Crystal record: Ti2W2S5Te3 (Pm)

This crystal was built from Ti2Sn2S5Te3 (Pm; itself made from SnS2 by substitution) by replacing Sn by W.

We optimised the atoms and lattice with plane-wave rev-vdW-DF2 in VASP, keeping the symmetry. We then ran r2SCAN+rVV10 (VASP) on the result.

Computing times, on virtual CPUs of a shared server
Method | k-points | One run
rev-vdW-DF2 (VASP) | 5×8×3 | 3.1 min on 8 CPUs
r2SCAN+rVV10 (VASP) | 5×8×3 | 6.3 min on 6 CPUs
One run is the wall time to compute the 12-atom cell from scratch, at fixed geometry with those k-points, plus any analysis of its bands, orbitals and charges, which differs between methods.

A machine-learned potential finds that this structure, once disturbed, distorts and gains at least 35 meV per atom. The density of states is a broadened average over interpolated bands, and can be 20% or more from the value at the Fermi level itself. The formation energy's elemental references include the S8 molecule.

Formation energy (eV/atom): rev-vdW-DF2 gives −0.753
Volume per atom (Å³): rev-vdW-DF2 gives 21.07
Density of states within 0.4 eV of E_F (states/eV per atom): rev-vdW-DF2 gives 0.62, r2SCAN+rVV10 gives 0.57

It has no band gap in rev-vdW-DF2, and the states at the Fermi level are mainly W d and Ti d.

The crystal is monoclinic, Pm (No. 6), with a = 5.891 Å, b = 3.391 Å, c = 12.656 Å, β = 90.1°. Its sites are S 1a (0.676, 0, 0.7476), 1b (0.831, 1/2, 0.2380), 1a (0.996, 0, 0.0075), 1a (0.330, 0, 0.2399), 1b (0.494, 1/2, 0.0077); Ti 1b (0.821, 1/2, 0.6362), 1a (0.662, 0, 0.1232); W 1a (0.348, 0, 0.6321), 1b (0.164, 1/2, 0.1235); Te 1a (0.003, 0, 0.4842), 1b (0.170, 1/2, 0.7804), 1b (0.505, 1/2, 0.4798).